Cs2Au2Pb (C2/c)

Cs2Au2Pb was derived from K2Au2Pb (C2/c) by replacing K by Cs.

How was it computed?
The geometry is from r2SCAN (our DFT code, 500 eV cutoff) under symmetry constraints. Values from the hybrid HSE06 (our DFT code), PBEsol (our DFT code) and the machine-learned potential MACE-MPA-0 follow a separate relaxation.

Computing times, on virtual CPUs of a shared AMD EPYC server
Method | k-points | One run
r2SCAN (our DFT code) | 6×6×4 | 2.3 min on 1 CPU
PBEsol (our DFT code) | 6×6×4 | 82 s on 1 CPU
r2SCAN+SOC (our DFT code) | 6×6×4 | 1.7 min on 4 CPUs
r2SCAN-L (VASP) | 6×6×4 | not given
HSE06 (our DFT code) | 6×6×4 | 52 s on 12 CPUs
MACE-MPA-0 | n/a | under 1 s on 1 CPU
One run is the wall time to compute the 10-atom cell from scratch, at fixed geometry with those k-points, plus any analysis of its bands, orbitals and charges, which differs between methods.

HSE06 tends to make a metal's bands too wide and its moments too large, so a GGA is often nearer to measurement. The density of states is a broadened average over interpolated bands, and can be 20% or more from the value at the Fermi level itself.

Where are the atoms?
{"space_group": "C2/c (No. 15)", "abc_angstrom": [11.652, 7.547, 8.333], "angles": [90, 99.73, 90], "sites": [["Cs", "8f", 0.1426, 0.1224, 0.124], ["Au", "8f", 0.1426, 0.3492, 0.4971], ["Pb", "4e", 0, 0.5734, 0.25]]}

What does the calculation predict?
Property | r2SCAN | HSE06 | PBEsol | MACE-MPA-0
Formation energy (eV/atom) | −0.305 | −0.202 | −0.201 | −0.246
Volume per atom (Å³) | 36.11 | 37.05 | 34.39 | 38.44
Bulk modulus (GPa) | n/a | n/a | 25 | 17
Density of states within 0.4 eV of E_F (states/eV per atom) | 0.35 | 0.29 | 0.39 | n/a
Shear modulus (GPa) | n/a | n/a | 9 | 7
Debye temperature from elasticity (K) | n/a | n/a | 109 | 92

It has no band gap in r2SCAN. It has none in HSE06 either.

What is known of its stability?
At 0 K, r2SCAN finds no imaginary vibration at the zone centre.